Relaxed structures: MgCd2Zn3Te6

In MgCd2Zn3Te6, every Te atom was replaced by S or Se. Each began in the structure of MgCd2Zn3Te6, and the atoms and the lattice relaxed within its symmetry.

MgCd2Zn3S6 (Pmm2), relaxed in PBEsol:
{"group": "Pmm2", "cell": {"a": 3.912, "b": 3.915, "c": 16.829}, "sites": [["Cd", "1a", 0, 0, 0.0012], ["Cd", "1a", 0, 0, 0.3387], ["Mg", "1d", 0.5, 0.5, 0.8228], ["S", "1b", 0, 0.5, 0.094], ["S", "1b", 0, 0.5, 0.4316], ["S", "1b", 0, 0.5, 0.7365], ["S", "1c", 0.5, 0, 0.2457], ["S", "1c", 0.5, 0, 0.5837], ["S", "1c", 0.5, 0, 0.9083], ["Zn", "1a", 0, 0, 0.6602], ["Zn", "1d", 0.5, 0.5, 0.1699], ["Zn", "1d", 0.5, 0.5, 0.5075]]}

MgCd2Zn3Se6 (Pmm2), relaxed in PBEsol:
{"group": "Pmm2", "cell": {"a": 4.106, "b": 4.109, "c": 17.636}, "sites": [["Cd", "1a", 0, 0, 0.0016], ["Cd", "1a", 0, 0, 0.3382], ["Mg", "1d", 0.5, 0.5, 0.8239], ["Se", "1b", 0, 0.5, 0.0935], ["Se", "1b", 0, 0.5, 0.4301], ["Se", "1b", 0, 0.5, 0.737], ["Se", "1c", 0.5, 0, 0.2462], ["Se", "1c", 0.5, 0, 0.5832], ["Se", "1c", 0.5, 0, 0.9097], ["Zn", "1a", 0, 0, 0.6602], ["Zn", "1d", 0.5, 0.5, 0.1699], ["Zn", "1d", 0.5, 0.5, 0.5065]]}
